Relaxed structures: GaAl4N5

A uniaxial stress strained GaAl4N5 along [100]. Positive strain is tensile. Indices refer to the conventional cell of the ordered crystal (Imm2). On the cubic axes of the simpler crystal in which Al and Ga aren't told apart, [100] is of the type <110>. The atoms and the rest of the lattice relaxed, so that the only stress is the imposed one.

GaAl4N5 (Imm2), relaxed in SG4 (VASP):
{"group": "Imm2", "cell": {"a": 3.106, "b": 15.531, "c": 4.389}, "sites": [["Al", "4d", 0, 0.2007, 0.9999], ["Al", "4d", 0, 0.3988, 0.9999], ["Ga", "2a", 0, 0, 0.0002], ["N", "2b", 0, 0.5, 0.2363], ["N", "4d", 0, 0.1028, 0.2549], ["N", "4d", 0, 0.2999, 0.252]]}

GaAl4N5 (Imm2), -0.5% uniaxial strain along [100], relaxed in r2SCAN (VASP):
{"group": "Imm2", "cell": {"a": 3.092, "b": 15.532, "c": 4.405}, "sites": [["Al", "4d", 0, 0.2008, 0.0001], ["Al", "4d", 0, 0.3987, 0.0003], ["Ga", "2a", 0, 0, 0.0008], ["N", "2b", 0, 0.5, 0.2346], ["N", "4d", 0, 0.1032, 0.2551], ["N", "4d", 0, 0.2999, 0.2518]]}

GaAl4N5 (Imm2), -0.5% uniaxial strain along [100], relaxed in PBEsol (VASP):
{"group": "Imm2", "cell": {"a": 3.098, "b": 15.554, "c": 4.412}, "sites": [["Al", "4d", 0, 0.2007, 0.0001], ["Al", "4d", 0, 0.3988, 0.0003], ["Ga", "2a", 0, 0, 0.0007], ["N", "2b", 0, 0.5, 0.2366], ["N", "4d", 0, 0.1027, 0.2544], ["N", "4d", 0, 0.2999, 0.2515]]}

GaAl4N5 (Imm2), -0.5% uniaxial strain along [100], relaxed in SG4 (VASP):
{"group": "Imm2", "cell": {"a": 3.091, "b": 15.521, "c": 4.403}, "sites": [["Al", "4d", 0, 0.2008, 0.9998], ["Al", "4d", 0, 0.3988, 0.9997], ["Ga", "2a", 0, 0, 0.9994], ["N", "2b", 0, 0.5, 0.7639], ["N", "4d", 0, 0.1028, 0.7455], ["N", "4d", 0, 0.2999, 0.7483]]}

GaAl4N5 (Imm2), +0.5% uniaxial strain along [100], relaxed in r2SCAN (VASP):
{"group": "Imm2", "cell": {"a": 3.123, "b": 15.551, "c": 4.379}, "sites": [["Al", "4d", 0, 0.2008, 0.0004], ["Al", "4d", 0, 0.3987, 0.0003], ["Ga", "2a", 0, 0, 0], ["N", "2b", 0, 0.5, 0.765], ["N", "4d", 0, 0.1031, 0.7442], ["N", "4d", 0, 0.2999, 0.7476]]}

GaAl4N5 (Imm2), +0.5% uniaxial strain along [100], relaxed in PBEsol (VASP):
{"group": "Imm2", "cell": {"a": 3.129, "b": 15.574, "c": 4.385}, "sites": [["Al", "4d", 0, 0.2007, 0.9995], ["Al", "4d", 0, 0.3988, 0.9996], ["Ga", "2a", 0, 0, 0.9999], ["N", "2b", 0, 0.5, 0.237], ["N", "4d", 0, 0.1027, 0.2552], ["N", "4d", 0, 0.2999, 0.2522]]}

GaAl4N5 (Imm2), +0.5% uniaxial strain along [100], relaxed in SG4 (VASP):
{"group": "Imm2", "cell": {"a": 3.122, "b": 15.541, "c": 4.375}, "sites": [["Al", "4d", 0, 0.2007, 0.9996], ["Al", "4d", 0, 0.3988, 0.9996], ["Ga", "2a", 0, 0, 0.9998], ["N", "2b", 0, 0.5, 0.2366], ["N", "4d", 0, 0.1028, 0.2553], ["N", "4d", 0, 0.2999, 0.2523]]}

GaAl4N5 (Imm2), +1% uniaxial strain along [100], relaxed in r2SCAN (VASP):
{"group": "Imm2", "cell": {"a": 3.139, "b": 15.561, "c": 4.366}, "sites": [["Al", "4d", 0, 0.2008, 0.0006], ["Al", "4d", 0, 0.3987, 0.0006], ["Ga", "2a", 0, 0, 0.0004], ["N", "2b", 0, 0.5, 0.7647], ["N", "4d", 0, 0.1031, 0.7439], ["N", "4d", 0, 0.2999, 0.7473]]}

GaAl4N5 (Imm2), +1% uniaxial strain along [100], relaxed in PBEsol (VASP):
{"group": "Imm2", "cell": {"a": 3.144, "b": 15.584, "c": 4.371}, "sites": [["Al", "4d", 0, 0.2007, 0.9992], ["Al", "4d", 0, 0.3988, 0.9993], ["Ga", "2a", 0, 0, 0.9995], ["N", "2b", 0, 0.5, 0.2373], ["N", "4d", 0, 0.1027, 0.2556], ["N", "4d", 0, 0.2999, 0.2525]]}

GaAl4N5 (Imm2), +1% uniaxial strain along [100], relaxed in SG4 (VASP):
{"group": "Imm2", "cell": {"a": 3.137, "b": 15.552, "c": 4.36}, "sites": [["Al", "4d", 0, 0.2007, 0.9993], ["Al", "4d", 0, 0.3988, 0.9993], ["Ga", "2a", 0, 0, 0.9994], ["N", "2b", 0, 0.5, 0.2368], ["N", "4d", 0, 0.1028, 0.2556], ["N", "4d", 0, 0.2999, 0.2526]]}

GaAl4N5 (Imm2), +1% uniaxial strain along [100], other dimensions held, relaxed in r2SCAN (VASP):
{"group": "Imm2", "cell": {"a": 3.139, "b": 15.541, "c": 4.392}, "sites": [["Al", "4d", 0, 0.2008, 0.9993], ["Al", "4d", 0, 0.3987, 0.9993], ["Ga", "2a", 0, 0, 0.9995], ["N", "2b", 0, 0.5, 0.2355], ["N", "4d", 0, 0.1031, 0.2562], ["N", "4d", 0, 0.2999, 0.2527]]}

GaAl4N5 (Imm2), +1% uniaxial strain along [100], other dimensions held, relaxed in PBEsol (VASP):
{"group": "Imm2", "cell": {"a": 3.144, "b": 15.564, "c": 4.398}, "sites": [["Al", "4d", 0, 0.2007, 0.9992], ["Al", "4d", 0, 0.3988, 0.9993], ["Ga", "2a", 0, 0, 0.9994], ["N", "2b", 0, 0.5, 0.2375], ["N", "4d", 0, 0.1027, 0.2556], ["N", "4d", 0, 0.2999, 0.2525]]}

GaAl4N5 (Imm2), +1% uniaxial strain along [100], other dimensions held, relaxed in SG4 (VASP):
{"group": "Imm2", "cell": {"a": 3.137, "b": 15.531, "c": 4.389}, "sites": [["Al", "4d", 0, 0.2007, 0.9993], ["Al", "4d", 0, 0.3988, 0.9992], ["Ga", "2a", 0, 0, 0.9993], ["N", "2b", 0, 0.5, 0.237], ["N", "4d", 0, 0.1028, 0.2557], ["N", "4d", 0, 0.2999, 0.2527]]}
